Relaxed structures: Rb2NaAlH6

One point defect at a time was put into Rb2NaAlH6: Na vacancy; Al vacancy; H interstitial. The perfect cell has 40 atoms. Its lattice was held, and the atoms relaxed.

Rb2NaAlH6 (Fm-3m), relaxed in PBEsol:
{"group": "Fm-3m", "cell": {"a": 8.208}, "sites": [["Al", "4b", 0, 0, 0.5], ["H", "24e", 0, 0, 0.2828], ["Na", "4a", 0, 0, 0], ["Rb", "8c", 0.25, 0.25, 0.25]]}

Rb2NaAlH6 (Fm-3m), relaxed in r2SCAN+D3(BJ):
{"group": "Fm-3m", "cell": {"a": 8.2}, "sites": [["Al", "4b", 0, 0, 0.5], ["H", "24e", 0, 0, 0.284], ["Na", "4a", 0, 0, 0], ["Rb", "8c", 0.25, 0.25, 0.25]]}

A neutral Na vacancy in Rb2NaAlH6 (Fm-3m), 40-atom cell, relaxed in r2SCAN:
{"group": "Pm-3m", "cell": {"a": 8.274}, "sites": [["Al", "1b", 0.5, 0.5, 0.5], ["Al", "3d", 0, 0, 0.5], ["H", "6e", 0, 0, 0.294], ["H", "6f", 0.2855, 0.5, 0.5], ["H", "12h", 0, 0.2169, 0.5], ["Na", "3c", 0, 0.5, 0.5], ["Rb", "8g", 0.2434, 0.2434, 0.2434]]}

A neutral Na vacancy in Rb2NaAlH6 (Fm-3m), 40-atom cell, relaxed in PBEsol:
{"group": "Pm-3m", "cell": {"a": 8.208}, "sites": [["Al", "1b", 0.5, 0.5, 0.5], ["Al", "3d", 0, 0, 0.5], ["H", "6e", 0, 0, 0.2906], ["H", "6f", 0.2832, 0.5, 0.5], ["H", "12h", 0, 0.2191, 0.5], ["Na", "3c", 0, 0.5, 0.5], ["Rb", "8g", 0.2433, 0.2433, 0.2433]]}

A neutral Na vacancy in Rb2NaAlH6 (Fm-3m), 40-atom cell, relaxed in r2SCAN+D3(BJ):
{"group": "Pm-3m", "cell": {"a": 8.2}, "sites": [["Al", "1b", 0.5, 0.5, 0.5], ["Al", "3d", 0, 0, 0.5], ["H", "6e", 0, 0, 0.2923], ["H", "6f", 0.2843, 0.5, 0.5], ["H", "12h", 0, 0.2178, 0.5], ["Na", "3c", 0, 0.5, 0.5], ["Rb", "8g", 0.2436, 0.2436, 0.2436]]}

A neutral H interstitial in Rb2NaAlH6 (Fm-3m), 40-atom cell, spin-polarized, relaxed in r2SCAN:
41
Lattice="0 0 -8.2739 0 -8.2739 0 -8.2739 0 0" pbc="T T T"
H -0.045 -5.962 -8.265
H -6.545 -4.187 -8.264
H -1.82 -4.187 -8.267
Al -0.044 -4.187 -8.255
H -0.045 -2.413 -8.265
H -4.192 -0.05 -6.628
H -0.05 -4.187 -6.484
Rb -6.237 -6.276 -6.193
Rb -2.149 -6.284 -6.213
Rb -6.237 -2.099 -6.193
Rb -2.149 -2.091 -6.213
H -4.181 -4.187 -5.918
H -0.056 -0.05 -5.917
H -4.433 -0.05 -5.752
Na -0.05 -4.187 -4.183
H -0.064 -6.537 -4.143
H -4.173 -5.952 -4.116
H -5.964 -4.187 -4.141
Al -4.177 -4.187 -4.13
H -2.393 -4.187 -4.146
H -4.173 -2.422 -4.116
H -0.064 -1.837 -4.143
H -6.577 -0.05 -4.097
H -1.826 -0.05 -4.13
Al -0.054 -0.05 -4.128
Na -4.109 -0.05 -3.807
H -4.178 -4.187 -2.356
H -0.073 -0.05 -2.353
Rb -6.297 -6.215 -2.093
Rb -2.058 -6.195 -2.085
Rb -6.297 -2.16 -2.093
Rb -2.058 -2.18 -2.085
H -0.042 -4.187 -1.772
H -4.191 -0.05 -1.849
Al -4.16 -0.05 -0.206
H -4.168 -6.537 -0.091
H -4.168 -1.838 -0.091
H -5.948 -0.05 -0.067
H -2.374 -0.05 -0.116
Na -4.188 -4.187 -0.025
Na -0.037 -0.05 -0.024

A neutral H interstitial in Rb2NaAlH6 (Fm-3m), 40-atom cell, spin-polarized, relaxed in PBEsol:
41
Lattice="0 0 -8.2077 0 -8.2077 0 -8.2077 0 0" pbc="T T T"
H -0.047 -4.154 -6.436
H -4.295 -0.05 -6.381
Rb -6.222 -6.164 -6.157
Rb -2.086 -6.203 -6.184
Rb -6.222 -2.144 -6.157
Rb -2.086 -2.104 -6.184
H -4.135 -4.154 -5.9
H -0.038 -0.05 -5.896
H -4.821 -0.05 -5.664
H -0.057 -6.464 -4.115
H -4.126 -5.94 -4.113
H -5.918 -4.154 -4.116
Al -4.128 -4.154 -4.114
H -2.346 -4.154 -4.122
Na -0.044 -4.154 -4.132
H -4.126 -2.368 -4.113
H -0.057 -1.844 -4.115
H -6.485 -0.05 -4.081
H -1.825 -0.05 -4.133
Al -0.038 -0.05 -4.108
Na -4.022 -0.05 -3.839
H -4.129 -4.154 -2.338
H -0.076 -0.05 -2.327
Rb -6.223 -6.181 -2.082
Rb -2.035 -6.152 -2.07
Rb -2.035 -2.155 -2.07
Rb -6.223 -2.127 -2.082
H -0.032 -4.154 -1.804
H -4.129 -0.05 -1.82
Al -4.094 -0.05 -0.146
H -2.311 -0.05 -0.07
H -4.11 -6.468 -0.029
H -0.037 -5.931 -0.016
H -6.469 -4.154 -0.014
Na -4.143 -4.154 -0.029
H -1.816 -4.154 -0.021
Al -0.037 -4.154 -0.013
H -0.037 -2.376 -0.016
H -4.11 -1.84 -0.029
H -5.884 -0.05 -0.01
Na -0.009 -0.05 -0.019

A neutral H interstitial in Rb2NaAlH6 (Fm-3m), 40-atom cell, spin-polarized, relaxed in r2SCAN+D3(BJ):
41
Lattice="0 0 -8.2003 0 -8.2003 0 -8.2003 0 0" pbc="T T T"
H -0.043 -5.918 -8.195
H -6.476 -4.15 -8.194
H -1.811 -4.15 -8.198
Al -0.042 -4.15 -8.186
H -0.043 -2.383 -8.195
H -4.161 -0.05 -6.533
H -0.05 -4.15 -6.422
Rb -2.126 -6.226 -6.165
Rb -2.126 -2.074 -6.165
Rb -6.188 -6.21 -6.14
Rb -6.188 -2.09 -6.14
H -4.142 -4.15 -5.877
H -0.052 -0.05 -5.875
H -4.497 -0.05 -5.688
H -0.065 -6.47 -4.108
H -4.133 -5.911 -4.084
H -5.916 -4.15 -4.106
Al -4.137 -4.15 -4.097
H -2.362 -4.15 -4.113
Na -0.048 -4.15 -4.141
H -4.133 -2.389 -4.084
H -0.065 -1.83 -4.108
H -6.51 -0.05 -4.055
H -1.819 -0.05 -4.103
Al -0.051 -0.05 -4.093
Na -4.055 -0.05 -3.784
H -4.138 -4.15 -2.33
H -0.078 -0.05 -2.325
Rb -6.234 -6.166 -2.074
Rb -2.04 -6.142 -2.068
Rb -2.04 -2.158 -2.068
Rb -6.234 -2.134 -2.074
H -0.039 -4.15 -1.769
H -4.153 -0.05 -1.831
Al -4.111 -0.05 -0.19
H -4.123 -6.469 -0.082
H -4.123 -1.831 -0.082
H -5.893 -0.05 -0.051
H -2.333 -0.05 -0.119
Na -4.149 -4.15 -0.024
Na -0.029 -0.05 -0.021
